Relaxed structures: Hf4CuZn3

One point defect at a time was put into Hf4CuZn3: Zn vacancy (site 1 of 2); Hf-on-Zn antisite (site 2 of 2); Cu-on-Hf antisite (14-fold site). The perfect cell has 32 atoms. Its lattice was held, and the atoms relaxed.

A neutral Zn vacancy (site 1 of 2) in Hf4CuZn3 (P4/mmm), 32-atom cell, relaxed in r2SCAN:
{"group": "I4/mmm", "cell": {"a": 6.507, "c": 26.316}, "sites": [["Cu", "4d", 0, 0.5, 0.25], ["Cu", "4e", 0, 0, 0.2522], ["Hf", "16m", 0.2437, 0.2437, 0.4389], ["Hf", "16m", 0.2484, 0.2484, 0.189], ["Zn", "2a", 0, 0, 0], ["Zn", "4c", 0, 0.5, 0], ["Zn", "4e", 0, 0, 0.1232], ["Zn", "4e", 0, 0, 0.3741], ["Zn", "8g", 0, 0.5, 0.1252]]}

A neutral Zn vacancy (site 1 of 2) in Hf4CuZn3 (P4/mmm), 32-atom cell, relaxed in PBEsol:
{"group": "I4/mmm", "cell": {"a": 6.451, "c": 26.227}, "sites": [["Cu", "4d", 0, 0.5, 0.25], ["Cu", "4e", 0, 0, 0.2528], ["Hf", "16m", 0.2433, 0.2433, 0.439], ["Hf", "16m", 0.2478, 0.2478, 0.1889], ["Zn", "2a", 0, 0, 0], ["Zn", "4c", 0, 0.5, 0], ["Zn", "4e", 0, 0, 0.1228], ["Zn", "4e", 0, 0, 0.3737], ["Zn", "8g", 0, 0.5, 0.125]]}

A neutral Hf-on-Zn antisite (site 2 of 2) in Hf4CuZn3 (P4/mmm), 32-atom cell, relaxed in r2SCAN:
{"group": "I4mm", "cell": {"a": 6.507, "c": 26.316}, "sites": [["Cu", "2a", 0, 0, 0.2511], ["Cu", "2a", 0, 0, 0.7425], ["Cu", "4b", 0, 0.5, 0.2469], ["Hf", "2a", 0, 0, 0.3745], ["Hf", "8c", 0.2467, 0.2467, 0.809], ["Hf", "8c", 0.2474, 0.2474, 0.9388], ["Hf", "8c", 0.2475, 0.2475, 0.5641], ["Hf", "8c", 0.2476, 0.2476, 0.1887], ["Zn", "2a", 0, 0, 0.0039], ["Zn", "2a", 0, 0, 0.1248], ["Zn", "2a", 0, 0, 0.4989], ["Zn", "2a", 0, 0, 0.6282], ["Zn", "2a", 0, 0, 0.8743], ["Zn", "4b", 0, 0.5, 0.0022], ["Zn", "4b", 0, 0.5, 0.1265], ["Zn", "4b", 0, 0.5, 0.3741]]}

A neutral Hf-on-Zn antisite (site 2 of 2) in Hf4CuZn3 (P4/mmm), 32-atom cell, relaxed in PBEsol:
{"group": "I4mm", "cell": {"a": 6.451, "c": 26.227}, "sites": [["Cu", "2a", 0, 0, 0.2506], ["Cu", "2a", 0, 0, 0.743], ["Cu", "4b", 0, 0.5, 0.2475], ["Hf", "2a", 0, 0, 0.3743], ["Hf", "8c", 0.2466, 0.2466, 0.8089], ["Hf", "8c", 0.2472, 0.2472, 0.9387], ["Hf", "8c", 0.2476, 0.2476, 0.1887], ["Hf", "8c", 0.2476, 0.2476, 0.5641], ["Zn", "2a", 0, 0, 0.0037], ["Zn", "2a", 0, 0, 0.1249], ["Zn", "2a", 0, 0, 0.4991], ["Zn", "2a", 0, 0, 0.6281], ["Zn", "2a", 0, 0, 0.8742], ["Zn", "4b", 0, 0.5, 0.0021], ["Zn", "4b", 0, 0.5, 0.1264], ["Zn", "4b", 0, 0.5, 0.374]]}

A neutral Cu-on-Hf antisite (14-fold site) in Hf4CuZn3 (P4/mmm), 32-atom cell, relaxed in r2SCAN:
{"group": "I4mm", "cell": {"a": 6.507, "c": 26.316}, "sites": [["Cu", "2a", 0, 0, 0.0564], ["Cu", "8c", 0.2422, 0.2422, 0.0038], ["Hf", "2a", 0, 0, 0.189], ["Hf", "2a", 0, 0, 0.3132], ["Hf", "2a", 0, 0, 0.4437], ["Hf", "2a", 0, 0, 0.5627], ["Hf", "2a", 0, 0, 0.6817], ["Hf", "2a", 0, 0, 0.8158], ["Hf", "2a", 0, 0, 0.9446], ["Hf", "4b", 0, 0.5, 0.0595], ["Hf", "4b", 0, 0.5, 0.1844], ["Hf", "4b", 0, 0.5, 0.3128], ["Hf", "4b", 0, 0.5, 0.4399], ["Zn", "8c", 0.2278, 0.2278, 0.1191], ["Zn", "8c", 0.2433, 0.2433, 0.7492], ["Zn", "8c", 0.2473, 0.2473, 0.3778]]}

A neutral Cu-on-Hf antisite (14-fold site) in Hf4CuZn3 (P4/mmm), 32-atom cell, relaxed in PBEsol:
{"group": "I4mm", "cell": {"a": 6.451, "c": 26.227}, "sites": [["Cu", "2a", 0, 0, 0.0566], ["Cu", "8c", 0.2401, 0.2401, 0.004], ["Hf", "2a", 0, 0, 0.1893], ["Hf", "2a", 0, 0, 0.3124], ["Hf", "2a", 0, 0, 0.4444], ["Hf", "2a", 0, 0, 0.5625], ["Hf", "2a", 0, 0, 0.6808], ["Hf", "2a", 0, 0, 0.8164], ["Hf", "2a", 0, 0, 0.9437], ["Hf", "4b", 0, 0.5, 0.0596], ["Hf", "4b", 0, 0.5, 0.1844], ["Hf", "4b", 0, 0.5, 0.3129], ["Hf", "4b", 0, 0.5, 0.4402], ["Zn", "8c", 0.227, 0.227, 0.119], ["Zn", "8c", 0.2415, 0.2415, 0.7491], ["Zn", "8c", 0.2453, 0.2453, 0.3778]]}
